Relaxed structures: ThWB4

In ThWB4, a fraction x of the Th atoms was replaced by La. Every composition used one cell of 12 atoms with 2 of these sites, and the atoms and the lattice relaxed.

LaThW2B8 (Amm2), relaxed in PBEsol:
{"group": "Amm2", "cell": {"a": 3.708, "b": 7.516, "c": 9.659}, "sites": [["B", "2b", 0.5, 0, 0.0895], ["B", "2b", 0.5, 0, 0.9095], ["B", "4e", 0.5, 0.1298, 0.5015], ["B", "4e", 0.5, 0.2207, 0.8445], ["B", "4e", 0.5, 0.2227, 0.1549], ["La", "2a", 0, 0, 0.3015], ["Th", "2a", 0, 0, 0.6979], ["W", "4d", 0, 0.1684, 0.9999]]}
